Relaxed structures: Cs3RbCl4

A uniaxial stress strained Cs3RbCl4 along [010]. Positive strain is tensile. The atoms and the rest of the lattice relaxed, so that the only stress is the imposed one.

Cs3RbCl4 (Cmmm), -1% uniaxial strain along [010], relaxed in PBE (GPAW):
{"group": "Cmmm", "cell": {"a": 8.314, "b": 16.427, "c": 4.153}, "sites": [["Cl", "8q", 0.2434, 0.3775, 0.5], ["Cs", "2a", 0, 0, 0], ["Cs", "4i", 0, 0.2501, 0], ["Rb", "2b", 0, 0.5, 0]]}

Cs3RbCl4 (Cmmm), +1% uniaxial strain along [010], relaxed in PBE (GPAW):
{"group": "Cmmm", "cell": {"a": 8.29, "b": 16.759, "c": 4.141}, "sites": [["Cl", "8q", 0.2436, 0.3775, 0.5], ["Cs", "2a", 0, 0, 0], ["Cs", "4i", 0, 0.2502, 0], ["Rb", "2b", 0, 0.5, 0]]}

Cs3RbCl4 (Cmmm), +2% uniaxial strain along [010], relaxed in PBE (GPAW):
{"group": "Cmmm", "cell": {"a": 8.278, "b": 16.925, "c": 4.136}, "sites": [["Cl", "8q", 0.2437, 0.3775, 0.5], ["Cs", "2a", 0, 0, 0], ["Cs", "4i", 0, 0.2503, 0], ["Rb", "2b", 0, 0.5, 0]]}

Cs3RbCl4 (Cmmm), +2% uniaxial strain along [010], other dimensions held, relaxed in PBE (GPAW):
{"group": "Cmmm", "cell": {"a": 8.301, "b": 16.925, "c": 4.147}, "sites": [["Cl", "8q", 0.2437, 0.3775, 0.5], ["Cs", "2a", 0, 0, 0], ["Cs", "4i", 0, 0.2504, 0], ["Rb", "2b", 0, 0.5, 0]]}
